BAlIn2Sb2As2 (Amm2)

BAlIn2Sb2As2 was built from GaAl3As4 (Amm2; itself made from AlAs by substitution) by replacing 50% of the As by Sb in an ordered pattern, then replacing Ga by B, then replacing 66.7% of the Al by In in an ordered pattern.

Method
The geometry is from r2SCAN (VASP, 520 eV cutoff) under symmetry constraints. Values from PBEsol (VASP) and the machine-learned potential PET-OMAD-S follow a separate relaxation.

Computing times, on virtual CPUs of a shared server
Method | k-points | One run
r2SCAN (VASP) | 10×6×6 | not given
r2SCAN (GPAW) | 10×6×6 | 3.5 min on 8 CPUs
PBEsol (VASP) | 10×6×6 | not given
PET-OMAD-S | n/a | under 1 s on 1 CPU
One run is the wall time to compute the 8-atom cell from scratch, at fixed geometry with those k-points, plus any analysis of its bands, orbitals and charges, which differs between methods.

The density of states is a broadened average over interpolated bands, and can be 20% or more from the value at the Fermi level itself.

Structure
{"space_group": "Amm2 (No. 38)", "abc_angstrom": [4.18, 8.243, 12.039], "angles": [90, 90, 90], "sites": [["Al", "2a", 0, 0, 0.0113], ["In", "4e", 0.5, 0.2506, 0.2396], ["B", "2a", 0, 0, 0.5086], ["Sb", "2b", 0.5, 0, 0.8873], ["As", "4d", 0, 0.2755, 0.1066], ["Sb", "2b", 0.5, 0, 0.4003]]}

Properties
Method | Formation energy (eV/atom) | Volume per atom (Å³) | Bulk modulus (GPa) | Density of states within 0.4 eV of E_F (states/eV per atom)
r2SCAN | −0.018 | 25.92 | n/a | 0.07
PBEsol | 0.111 | 25.57 | n/a | 0.13
PET-OMAD-S | 0.087 | 25.41 | 59 | n/a

It has no band gap in r2SCAN.

Stability
At 0 K, PET-OMAD-S finds no imaginary vibration in a supercell of 16 atoms.